Relaxed structures: RhF3

One point defect at a time was put into RhF3: F vacancy; Rh vacancy. The perfect cell has 32 atoms. Its lattice was held, and the atoms relaxed.

RhF3 (Fd-3m), relaxed in r2SCAN:
{"group": "Fd-3m", "origin": 2, "cell": {"a": 10.269}, "sites": [["F", "48f", 0.0762, 0.375, 0.375], ["Rh", "16c", 0, 0, 0]]}

RhF3 (Fd-3m), relaxed in r2SCAN+D3(BJ):
{"group": "Fd-3m", "origin": 2, "cell": {"a": 10.241}, "sites": [["F", "48f", 0.077, 0.375, 0.375], ["Rh", "16c", 0, 0, 0]]}

A neutral F vacancy in RhF3 (Fd-3m), 32-atom cell, spin-polarized, relaxed in r2SCAN:
{"group": "Pmm2", "cell": {"a": 7.261, "b": 7.261, "c": 10.269}, "sites": [["F", "1a", 0, 0, 0.2976], ["F", "1a", 0, 0, 0.6994], ["F", "1b", 0, 0.5, 0.5477], ["F", "1c", 0.5, 0, 0.048], ["F", "1c", 0.5, 0, 0.4498], ["F", "1d", 0.5, 0.5, 0.2013], ["F", "1d", 0.5, 0.5, 0.8041], ["F", "4i", 0.1979, 0.297, 0.7505], ["F", "4i", 0.2016, 0.2014, 0.4983], ["F", "4i", 0.2924, 0.3009, 0.0035], ["F", "4i", 0.298, 0.2014, 0.2487], ["Rh", "2e", 0.25, 0, 0.3737], ["Rh", "2f", 0.2445, 0.5, 0.8757], ["Rh", "2g", 0, 0.2497, 0.6234], ["Rh", "2h", 0.5, 0.2502, 0.1246]]}

A neutral F vacancy in RhF3 (Fd-3m), 32-atom cell, spin-polarized, relaxed in PBEsol:
{"group": "Pmm2", "cell": {"a": 7.212, "b": 7.212, "c": 10.199}, "sites": [["F", "1a", 0, 0, 0.2941], ["F", "1a", 0, 0, 0.7009], ["F", "1b", 0, 0.5, 0.5458], ["F", "1c", 0.5, 0, 0.0435], ["F", "1c", 0.5, 0, 0.45], ["F", "1d", 0.5, 0.5, 0.2013], ["F", "1d", 0.5, 0.5, 0.8187], ["F", "4i", 0.1981, 0.2992, 0.7499], ["F", "4i", 0.2031, 0.2023, 0.4974], ["F", "4i", 0.2827, 0.3012, 0.0061], ["F", "4i", 0.2964, 0.2027, 0.2467], ["Rh", "2e", 0.2501, 0, 0.372], ["Rh", "2f", 0.2309, 0.5, 0.8787], ["Rh", "2g", 0, 0.2497, 0.6231], ["Rh", "2h", 0.5, 0.2509, 0.1222]]}

A neutral F vacancy in RhF3 (Fd-3m), 32-atom cell, spin-polarized, relaxed in r2SCAN+D3(BJ):
{"group": "Pmm2", "cell": {"a": 7.241, "b": 7.241, "c": 10.241}, "sites": [["F", "1a", 0, 0, 0.2967], ["F", "1a", 0, 0, 0.7002], ["F", "1b", 0, 0.5, 0.5468], ["F", "1c", 0.5, 0, 0.047], ["F", "1c", 0.5, 0, 0.4506], ["F", "1d", 0.5, 0.5, 0.202], ["F", "1d", 0.5, 0.5, 0.8045], ["F", "4i", 0.1989, 0.2965, 0.7503], ["F", "4i", 0.2024, 0.2022, 0.4983], ["F", "4i", 0.2908, 0.3003, 0.0038], ["F", "4i", 0.2973, 0.2021, 0.2486], ["Rh", "2e", 0.2501, 0, 0.3737], ["Rh", "2f", 0.2435, 0.5, 0.8759], ["Rh", "2g", 0, 0.2497, 0.6234], ["Rh", "2h", 0.5, 0.2503, 0.1245]]}

A neutral Rh vacancy in RhF3 (Fd-3m), 32-atom cell, spin-polarized, relaxed in r2SCAN:
{"group": "P2/m", "cell": {"a": 7.261, "b": 7.261, "c": 10.269, "beta": 90.0}, "sites": [["F", "2m", 0.2372, 0, 0.8222], ["F", "2m", 0.2666, 0, 0.4292], ["F", "2n", 0.2501, 0.5, 0.0752], ["F", "2n", 0.2604, 0.5, 0.6795], ["F", "4o", 0.0458, 0.2987, 0.8757], ["F", "4o", 0.0593, 0.1964, 0.6307], ["F", "4o", 0.4399, 0.2, 0.6211], ["F", "4o", 0.4496, 0.3028, 0.8739], ["Rh", "1b", 0, 0.5, 0], ["Rh", "1e", 0.5, 0.5, 0], ["Rh", "1g", 0.5, 0, 0.5], ["Rh", "4o", 0.2425, 0.2499, 0.7488]]}

A neutral Rh vacancy in RhF3 (Fd-3m), 32-atom cell, spin-polarized, relaxed in PBEsol:
{"group": "P2/m", "cell": {"a": 7.212, "b": 7.212, "c": 10.199, "beta": 90.0}, "sites": [["F", "2m", 0.2465, 0, 0.8242], ["F", "2m", 0.2764, 0, 0.4117], ["F", "2n", 0.2435, 0.5, 0.6741], ["F", "2n", 0.2498, 0.5, 0.077], ["F", "4o", 0.0473, 0.294, 0.8792], ["F", "4o", 0.0521, 0.1935, 0.6326], ["F", "4o", 0.4291, 0.206, 0.6145], ["F", "4o", 0.4508, 0.3034, 0.8719], ["Rh", "1b", 0, 0.5, 0], ["Rh", "1e", 0.5, 0.5, 0], ["Rh", "1g", 0.5, 0, 0.5], ["Rh", "4o", 0.24, 0.2502, 0.7483]]}

A neutral Rh vacancy in RhF3 (Fd-3m), 32-atom cell, spin-polarized, relaxed in r2SCAN+D3(BJ):
{"group": "P2/m", "cell": {"a": 7.241, "b": 7.241, "c": 10.241, "beta": 90.0}, "sites": [["F", "2m", 0.2387, 0, 0.8226], ["F", "2m", 0.2661, 0, 0.4289], ["F", "2n", 0.2501, 0.5, 0.0759], ["F", "2n", 0.2597, 0.5, 0.678], ["F", "4o", 0.0447, 0.2983, 0.875], ["F", "4o", 0.0594, 0.1954, 0.6294], ["F", "4o", 0.4422, 0.2011, 0.6214], ["F", "4o", 0.4498, 0.3024, 0.8737], ["Rh", "1b", 0, 0.5, 0], ["Rh", "1e", 0.5, 0.5, 0], ["Rh", "1g", 0.5, 0, 0.5], ["Rh", "4o", 0.2424, 0.2499, 0.7481]]}
